Relaxed structures: ScAl3C3

Biaxial strain was applied to ScAl3C3 in the (0001) plane. Positive strain is tensile. The atoms and the rest of the lattice relaxed, so that the only stress is the imposed one.

ScAl3C3 (P63/mmc), relaxed in LDA (VASP):
{"group": "P6_3/mmc", "cell": {"a": 3.324, "c": 16.509}, "sites": [["Al", "2d", "1/3", "2/3", 0.75], ["Al", "4f", "1/3", "2/3", 0.1285], ["C", "2c", "1/3", "2/3", 0.25], ["C", "4f", "1/3", "2/3", 0.5859], ["Sc", "2a", 0, 0, 0]]}

ScAl3C3 (P63/mmc), relaxed in BLYP (SIESTA):
{"group": "P6_3/mmc", "cell": {"a": 3.397, "c": 17.092}, "sites": [["Al", "2d", "1/3", "2/3", 0.75], ["Al", "4f", "1/3", "2/3", 0.1287], ["C", "2c", "1/3", "2/3", 0.25], ["C", "4f", "1/3", "2/3", 0.5863], ["Sc", "2a", 0, 0, 0]]}

ScAl3C3 (P63/mmc), +0.75% biaxial strain in the (0001) plane, relaxed in r2SCAN (VASP):
{"group": "P6_3/mmc", "cell": {"a": 3.371, "c": 16.669}, "sites": [["Al", "2d", "1/3", "2/3", 0.75], ["Al", "4f", "1/3", "2/3", 0.1297], ["C", "2c", "1/3", "2/3", 0.25], ["C", "4f", "1/3", "2/3", 0.5875], ["Sc", "2a", 0, 0, 0]]}

ScAl3C3 (P63/mmc), +0.75% biaxial strain in the (0001) plane, relaxed in PBEsol (GPAW):
{"group": "P6_3/mmc", "cell": {"a": 3.371, "c": 16.591}, "sites": [["Al", "2d", "1/3", "2/3", 0.75], ["Al", "4f", "1/3", "2/3", 0.1284], ["C", "2c", "1/3", "2/3", 0.25], ["C", "4f", "1/3", "2/3", 0.5858], ["Sc", "2a", 0, 0, 0]]}

ScAl3C3 (P63/mmc), +1.5% biaxial strain in the (0001) plane, relaxed in r2SCAN (VASP):
{"group": "P6_3/mmc", "cell": {"a": 3.396, "c": 16.619}, "sites": [["Al", "2d", "1/3", "2/3", 0.75], ["Al", "4f", "1/3", "2/3", 0.1296], ["C", "2c", "1/3", "2/3", 0.25], ["C", "4f", "1/3", "2/3", 0.5876], ["Sc", "2a", 0, 0, 0]]}

ScAl3C3 (P63/mmc), +1.5% biaxial strain in the (0001) plane, relaxed in PBEsol (GPAW):
{"group": "P6_3/mmc", "cell": {"a": 3.396, "c": 16.535}, "sites": [["Al", "2d", "1/3", "2/3", 0.75], ["Al", "4f", "1/3", "2/3", 0.1283], ["C", "2c", "1/3", "2/3", 0.25], ["C", "4f", "1/3", "2/3", 0.5859], ["Sc", "2a", 0, 0, 0]]}

ScAl3C3 (P63/mmc), +2.25% biaxial strain in the (0001) plane, relaxed in r2SCAN (VASP):
{"group": "P6_3/mmc", "cell": {"a": 3.422, "c": 16.568}, "sites": [["Al", "2d", "1/3", "2/3", 0.75], ["Al", "4f", "1/3", "2/3", 0.1295], ["C", "2c", "1/3", "2/3", 0.25], ["C", "4f", "1/3", "2/3", 0.5877], ["Sc", "2a", 0, 0, 0]]}

ScAl3C3 (P63/mmc), +2.25% biaxial strain in the (0001) plane, relaxed in PBEsol (GPAW):
{"group": "P6_3/mmc", "cell": {"a": 3.421, "c": 16.478}, "sites": [["Al", "2d", "1/3", "2/3", 0.75], ["Al", "4f", "1/3", "2/3", 0.1282], ["C", "2c", "1/3", "2/3", 0.25], ["C", "4f", "1/3", "2/3", 0.586], ["Sc", "2a", 0, 0, 0]]}

ScAl3C3 (P63/mmc), +2.25% biaxial strain in the (0001) plane, relaxed in LDA (VASP):
{"group": "P6_3/mmc", "cell": {"a": 3.399, "c": 16.341}, "sites": [["Al", "2d", "1/3", "2/3", 0.75], ["Al", "4f", "1/3", "2/3", 0.1282], ["C", "2c", "1/3", "2/3", 0.25], ["C", "4f", "1/3", "2/3", 0.5862], ["Sc", "2a", 0, 0, 0]]}

ScAl3C3 (P63/mmc), +2.25% biaxial strain in the (0001) plane, relaxed in BLYP (SIESTA):
{"group": "P6_3/mmc", "cell": {"a": 3.473, "c": 16.934}, "sites": [["Al", "2d", "1/3", "2/3", 0.75], ["Al", "4f", "1/3", "2/3", 0.1287], ["C", "2c", "1/3", "2/3", 0.25], ["C", "4f", "1/3", "2/3", 0.5867], ["Sc", "2a", 0, 0, 0]]}

ScAl3C3 (P63/mmc), +2.25% biaxial strain in the (0001) plane, other dimensions held, relaxed in r2SCAN (VASP):
{"group": "P6_3/mmc", "cell": {"a": 3.422, "c": 16.721}, "sites": [["Al", "2d", "1/3", "2/3", 0.75], ["Al", "4f", "1/3", "2/3", 0.1297], ["C", "2c", "1/3", "2/3", 0.25], ["C", "4f", "1/3", "2/3", 0.5877], ["Sc", "2a", 0, 0, 0]]}

ScAl3C3 (P63/mmc), +2.25% biaxial strain in the (0001) plane, other dimensions held, relaxed in PBEsol (GPAW):
{"group": "P6_3/mmc", "cell": {"a": 3.421, "c": 16.649}, "sites": [["Al", "2d", "1/3", "2/3", 0.75], ["Al", "4f", "1/3", "2/3", 0.1283], ["C", "2c", "1/3", "2/3", 0.25], ["C", "4f", "1/3", "2/3", 0.586], ["Sc", "2a", 0, 0, 0]]}
